Computed properties of Y4Sn3Ge (Cm)

Y4Sn3Ge was built from YSi (Cmcm) by replacing Si by Sn, then replacing 25% of the Sn by Ge in an ordered pattern.

Structure relaxed by r2SCAN in a DFT program. Relaxed separately: the hybrid HSE06, PBEsol and the machine-learned potential MACE-MPA-0.

Computing times, on virtual CPUs of a shared AMD EPYC server
Method | k-points | One run
r2SCAN | 7×6×6 | 2.5 min on 1 CPU
PBEsol | 7×6×6 | 91 s on 1 CPU
HSE06 | 6×5×5 | 2 min on 4 CPUs
MACE-MPA-0 | n/a | under 1 s on 1 CPU
One run is the wall time to compute the 8-atom cell from scratch, at fixed geometry with those k-points, plus any analysis of its bands, orbitals and charges, which differs between methods.

HSE06 tends to make a metal's bands too wide and its moments too large, so a GGA is often nearer to measurement. The density of states is a broadened average over interpolated bands, and can be 20% or more from the value at the Fermi level itself.

The crystal is monoclinic (Cm). Its primitive cell in POSCAR format:
Y4Sn3Ge
1.0
2.2371 -5.631 0
4.4607 -0.0053 4.2025
-4.4607 0.0053 4.2025
Ge Sn Y
1 3 4
Direct
0.1855 0.3292 0.9208
0.1862 0.829 0.421
0.8213 0.6624 0.074
0.8213 0.176 0.5876
0.7139 0.1934 0.0566
0.7333 0.6942 0.5558
0.2692 0.8086 0.9428
0.2692 0.3072 0.4414

Formation energy (eV/atom): r2SCAN gives −0.879, HSE06 gives −0.883, PBEsol gives −0.856, MACE-MPA-0 gives −0.787
Volume per atom (Å³): r2SCAN gives 26.38, HSE06 gives 26.22, PBEsol gives 25.48, MACE-MPA-0 gives 26.56
Bulk modulus (GPa): MACE-MPA-0 gives 66
Density of states within 0.4 eV of E_F (states/eV per atom): r2SCAN gives 0.50, HSE06 gives 0.43, PBEsol gives 0.54

It has no band gap in r2SCAN, and the states at the Fermi level are mainly Y d. It has none in HSE06 either.

At 0 K, r2SCAN finds no imaginary vibration at the zone centre. Its r2SCAN energy of mixing from YSn and YGe in the Cmcm structure is +25 meV/atom.